Relaxed structures: Si2GeSn

A uniaxial stress strained Si2GeSn along [11-20]. Positive strain is tensile. Indices refer to the conventional cell of the ordered crystal (P3m1). The atoms and the rest of the lattice relaxed, so that the only stress is the imposed one.

Si2GeSn (P3m1), -3% uniaxial strain along [11-20], relaxed in LDA (VASP):
{"group": "Cm", "cell": {"a": 7.058, "b": 3.915, "c": 13.395, "beta": 90.04}, "sites": [["Ge", "2a", 0.0027, 0, 0.076], ["Ge", "2a", 0.3283, 0, 0.3498], ["Si", "2a", 0.1697, 0.5, 0.8467], ["Si", "2a", 0.1717, 0.5, 0.6712], ["Si", "2a", 0.4987, 0.5, 0.4057], ["Si", "2a", 0.4995, 0.5, 0.8993], ["Sn", "2a", 0.3299, 0, 0.1539], ["Sn", "2a", 0.4995, 0.5, 0.5973]]}

Si2GeSn (P3m1), -1.5% uniaxial strain along [11-20], relaxed in LDA (VASP):
{"group": "Cm", "cell": {"a": 7.027, "b": 3.975, "c": 13.366, "beta": 90.02}, "sites": [["Ge", "2a", 0.0015, 0, 0.0766], ["Ge", "2a", 0.3307, 0, 0.35], ["Si", "2a", 0.1682, 0.5, 0.8468], ["Si", "2a", 0.1693, 0.5, 0.6707], ["Si", "2a", 0.4992, 0.5, 0.4055], ["Si", "2a", 0.4997, 0.5, 0.8994], ["Sn", "2a", 0.3317, 0, 0.1535], ["Sn", "2a", 0.4998, 0.5, 0.5976]]}

Si2GeSn (P3m1), +1.5% uniaxial strain along [11-20], relaxed in LDA (VASP):
{"group": "Cm", "cell": {"a": 6.951, "b": 4.097, "c": 13.311, "beta": 90.03}, "sites": [["Ge", "2a", 0.0012, 0, 0.0773], ["Ge", "2a", 0.164, 0.5, 0.3504], ["Si", "2a", 0.3352, 0, 0.847], ["Si", "2a", 0.336, 0, 0.6699], ["Si", "2a", 0.4993, 0.5, 0.4051], ["Si", "2a", 0.4999, 0.5, 0.8992], ["Sn", "2a", 0.1647, 0.5, 0.1528], ["Sn", "2a", 0.4997, 0.5, 0.5982]]}

Si2GeSn (P3m1), +3% uniaxial strain along [11-20], relaxed in LDA (VASP):
{"group": "Cm", "cell": {"a": 6.91, "b": 4.157, "c": 13.284, "beta": 90.04}, "sites": [["Ge", "2a", 0.002, 0, 0.0774], ["Ge", "2a", 0.1611, 0.5, 0.3507], ["Si", "2a", 0.0001, 0, 0.8988], ["Si", "2a", 0.3375, 0, 0.8472], ["Si", "2a", 0.339, 0, 0.6698], ["Si", "2a", 0.4984, 0.5, 0.4049], ["Sn", "2a", 0.1622, 0.5, 0.1526], ["Sn", "2a", 0.4997, 0.5, 0.5985]]}

Si2GeSn (P3m1), +3% uniaxial strain along [11-20], other dimensions held, relaxed in LDA (VASP):
{"group": "Cm", "cell": {"a": 6.991, "b": 4.157, "c": 13.345, "beta": 90.0}, "sites": [["Ge", "2a", 0.0013, 0, 0.0777], ["Ge", "2a", 0.163, 0.5, 0.3506], ["Si", "2a", 0.0002, 0, 0.8992], ["Si", "2a", 0.3361, 0, 0.847], ["Si", "2a", 0.3372, 0, 0.6695], ["Si", "2a", 0.4989, 0.5, 0.405], ["Sn", "2a", 0.1635, 0.5, 0.1522], ["Sn", "2a", 0.4999, 0.5, 0.5987]]}
